Relaxed structures: GaAl3O6

Biaxial strain was applied to GaAl3O6 in the (001) plane. Positive strain is tensile. Indices refer to the conventional cell of the ordered crystal (Pm). On the hexagonal axes of the simpler crystal in which Al and Ga aren't told apart, (001) is of the type {0001}. The atoms and the rest of the lattice relaxed, so that the only stress is the imposed one.

GaAl3O6 (Pm), +0.8% biaxial strain in the (001) plane, relaxed in PBEsol (VASP):
{"group": "Pm", "cell": {"a": 5.337, "b": 3.081, "c": 6.081, "beta": 107.01}, "sites": [["Al", "1a", 0.8078, 0, 0.4215], ["Al", "1b", 0.3077, 0.5, 0.4241], ["Al", "1b", 0.8085, 0.5, 0.9206], ["Ga", "1a", 0.3052, 0, 0.9224], ["O", "1a", 0.1883, 0, 0.5729], ["O", "1a", 0.4207, 0, 0.2629], ["O", "1a", 0.9619, 0, 0.9145], ["O", "1b", 0.4791, 0.5, 0.911], ["O", "1b", 0.6964, 0.5, 0.5789], ["O", "1b", 0.9183, 0.5, 0.2531]]}

GaAl3O6 (Pm), +1.6% biaxial strain in the (001) plane, relaxed in PBEsol (VASP):
{"group": "Pm", "cell": {"a": 5.379, "b": 3.105, "c": 6.059, "beta": 107.22}, "sites": [["Al", "1a", 0.808, 0, 0.422], ["Al", "1b", 0.3078, 0.5, 0.4246], ["Al", "1b", 0.8084, 0.5, 0.9204], ["Ga", "1a", 0.3052, 0, 0.9222], ["O", "1a", 0.1881, 0, 0.5725], ["O", "1a", 0.4208, 0, 0.2635], ["O", "1a", 0.9618, 0, 0.9142], ["O", "1b", 0.4791, 0.5, 0.9107], ["O", "1b", 0.6963, 0.5, 0.5785], ["O", "1b", 0.9185, 0.5, 0.2535]]}

GaAl3O6 (Pm), +2.4% biaxial strain in the (001) plane, relaxed in PBEsol (VASP):
{"group": "Pm", "cell": {"a": 5.421, "b": 3.129, "c": 6.037, "beta": 107.42}, "sites": [["Al", "1a", 0.8082, 0, 0.4227], ["Al", "1b", 0.3079, 0.5, 0.4252], ["Al", "1b", 0.8084, 0.5, 0.9202], ["Ga", "1a", 0.3053, 0, 0.9221], ["O", "1a", 0.1878, 0, 0.572], ["O", "1a", 0.4209, 0, 0.2641], ["O", "1a", 0.9617, 0, 0.9137], ["O", "1b", 0.4789, 0.5, 0.9101], ["O", "1b", 0.6963, 0.5, 0.5779], ["O", "1b", 0.9187, 0.5, 0.254]]}

GaAl3O6 (Pm), +2.4% biaxial strain in the (001) plane, other dimensions held, relaxed in PBEsol (VASP):
{"group": "Pm", "cell": {"a": 5.421, "b": 3.129, "c": 6.115, "beta": 107.2}, "sites": [["Al", "1a", 0.808, 0, 0.4223], ["Al", "1b", 0.3076, 0.5, 0.4243], ["Al", "1b", 0.8086, 0.5, 0.9208], ["Ga", "1a", 0.3054, 0, 0.9223], ["O", "1a", 0.1881, 0, 0.5723], ["O", "1a", 0.4206, 0, 0.2633], ["O", "1a", 0.9618, 0, 0.914], ["O", "1b", 0.4792, 0.5, 0.9109], ["O", "1b", 0.6961, 0.5, 0.578], ["O", "1b", 0.9187, 0.5, 0.2537]]}
